Relaxed structures: Sn7Si2C3

Hydrostatic pressure was applied to Sn7Si2C3. The atoms and the lattice relaxed at each pressure.

Sn7Si2C3 (P3m1), unstable to distortion according to a learned potential, relaxed in r2SCAN (VASP):
{"group": "P3m1", "cell": {"a": 3.312, "c": 27.107}, "sites": [["C", "1b", "1/3", "2/3", 0.8176], ["C", "1c", "2/3", "1/3", 0.3689], ["C", "1c", "2/3", "1/3", 0.7062], ["Si", "1b", "1/3", "2/3", 0.3483], ["Si", "1c", "2/3", "1/3", 0.439], ["Sn", "1b", "1/3", "2/3", 0.2477], ["Sn", "1b", "1/3", "2/3", 0.5637], ["Sn", "1b", "1/3", "2/3", 0.6718], ["Sn", "1b", "1/3", "2/3", 0.8976], ["Sn", "1c", "2/3", "1/3", 0.0201], ["Sn", "1c", "2/3", "1/3", 0.1338], ["Sn", "1c", "2/3", "1/3", 0.7853]]}

Sn7Si2C3 (P3m1), unstable to distortion according to a learned potential, relaxed in PBEsol (GPAW):
{"group": "P3m1", "cell": {"a": 3.28, "c": 26.424}, "sites": [["C", "1b", "1/3", "2/3", 0.8179], ["C", "1c", "2/3", "1/3", 0.3727], ["C", "1c", "2/3", "1/3", 0.7034], ["Si", "1b", "1/3", "2/3", 0.3518], ["Si", "1c", "2/3", "1/3", 0.4452], ["Sn", "1b", "1/3", "2/3", 0.2487], ["Sn", "1b", "1/3", "2/3", 0.5558], ["Sn", "1b", "1/3", "2/3", 0.6667], ["Sn", "1b", "1/3", "2/3", 0.9001], ["Sn", "1c", "2/3", "1/3", 0.0186], ["Sn", "1c", "2/3", "1/3", 0.135], ["Sn", "1c", "2/3", "1/3", 0.784]]}

Sn7Si2C3 (P3m1), at 2 GPa, relaxed in r2SCAN (VASP):
{"group": "P3m1", "cell": {"a": 3.281, "c": 26.592}, "sites": [["C", "1b", "1/3", "2/3", 0.8184], ["C", "1c", "2/3", "1/3", 0.3704], ["C", "1c", "2/3", "1/3", 0.7049], ["Si", "1b", "1/3", "2/3", 0.3496], ["Si", "1c", "2/3", "1/3", 0.4418], ["Sn", "1b", "1/3", "2/3", 0.2478], ["Sn", "1b", "1/3", "2/3", 0.5594], ["Sn", "1b", "1/3", "2/3", 0.6691], ["Sn", "1b", "1/3", "2/3", 0.8998], ["Sn", "1c", "2/3", "1/3", 0.0195], ["Sn", "1c", "2/3", "1/3", 0.1342], ["Sn", "1c", "2/3", "1/3", 0.785]]}

Sn7Si2C3 (P3m1), at 2 GPa, relaxed in PBEsol (GPAW):
{"group": "P3m1", "cell": {"a": 3.252, "c": 26.081}, "sites": [["C", "1b", "1/3", "2/3", 0.8191], ["C", "1c", "2/3", "1/3", 0.3728], ["C", "1c", "2/3", "1/3", 0.7031], ["Si", "1b", "1/3", "2/3", 0.3517], ["Si", "1c", "2/3", "1/3", 0.4461], ["Sn", "1b", "1/3", "2/3", 0.2481], ["Sn", "1b", "1/3", "2/3", 0.5535], ["Sn", "1b", "1/3", "2/3", 0.6653], ["Sn", "1b", "1/3", "2/3", 0.9021], ["Sn", "1c", "2/3", "1/3", 0.0188], ["Sn", "1c", "2/3", "1/3", 0.1353], ["Sn", "1c", "2/3", "1/3", 0.7843]]}

Sn7Si2C3 (P3m1), at 4 GPa, relaxed in r2SCAN (VASP):
{"group": "P3m1", "cell": {"a": 3.254, "c": 26.22}, "sites": [["C", "1b", "1/3", "2/3", 0.8191], ["C", "1c", "2/3", "1/3", 0.3714], ["C", "1c", "2/3", "1/3", 0.7039], ["Si", "1b", "1/3", "2/3", 0.3505], ["Si", "1c", "2/3", "1/3", 0.4438], ["Sn", "1b", "1/3", "2/3", 0.248], ["Sn", "1b", "1/3", "2/3", 0.5562], ["Sn", "1b", "1/3", "2/3", 0.6669], ["Sn", "1b", "1/3", "2/3", 0.9014], ["Sn", "1c", "2/3", "1/3", 0.0194], ["Sn", "1c", "2/3", "1/3", 0.1348], ["Sn", "1c", "2/3", "1/3", 0.7847]]}

Sn7Si2C3 (P3m1), at 4 GPa, relaxed in PBEsol (GPAW):
{"group": "P3m1", "cell": {"a": 3.229, "c": 25.766}, "sites": [["C", "1b", "1/3", "2/3", 0.8201], ["C", "1c", "2/3", "1/3", 0.3727], ["C", "1c", "2/3", "1/3", 0.7027], ["Si", "1b", "1/3", "2/3", 0.3515], ["Si", "1c", "2/3", "1/3", 0.4467], ["Sn", "1b", "1/3", "2/3", 0.2475], ["Sn", "1b", "1/3", "2/3", 0.5514], ["Sn", "1b", "1/3", "2/3", 0.6641], ["Sn", "1b", "1/3", "2/3", 0.9038], ["Sn", "1c", "2/3", "1/3", 0.0192], ["Sn", "1c", "2/3", "1/3", 0.1357], ["Sn", "1c", "2/3", "1/3", 0.7845]]}

Sn7Si2C3 (P3m1), at 6 GPa, relaxed in r2SCAN (VASP):
{"group": "P3m1", "cell": {"a": 3.231, "c": 25.913}, "sites": [["C", "1b", "1/3", "2/3", 0.8198], ["C", "1c", "2/3", "1/3", 0.3718], ["C", "1c", "2/3", "1/3", 0.7033], ["Si", "1b", "1/3", "2/3", 0.3507], ["Si", "1c", "2/3", "1/3", 0.4449], ["Sn", "1b", "1/3", "2/3", 0.2478], ["Sn", "1b", "1/3", "2/3", 0.5539], ["Sn", "1b", "1/3", "2/3", 0.6655], ["Sn", "1b", "1/3", "2/3", 0.9029], ["Sn", "1c", "2/3", "1/3", 0.0195], ["Sn", "1c", "2/3", "1/3", 0.1351], ["Sn", "1c", "2/3", "1/3", 0.7847]]}

Sn7Si2C3 (P3m1), at 6 GPa, relaxed in PBEsol (GPAW):
{"group": "P3m1", "cell": {"a": 3.224, "c": 25.112}, "sites": [["C", "1b", "1/3", "2/3", 0.8214], ["C", "1c", "2/3", "1/3", 0.3728], ["C", "1c", "2/3", "1/3", 0.7014], ["Si", "1b", "1/3", "2/3", 0.3518], ["Si", "1c", "2/3", "1/3", 0.4489], ["Sn", "1b", "1/3", "2/3", 0.2454], ["Sn", "1b", "1/3", "2/3", 0.547], ["Sn", "1b", "1/3", "2/3", 0.6624], ["Sn", "1b", "1/3", "2/3", 0.9066], ["Sn", "1c", "2/3", "1/3", 0.0201], ["Sn", "1c", "2/3", "1/3", 0.1371], ["Sn", "1c", "2/3", "1/3", 0.7851]]}
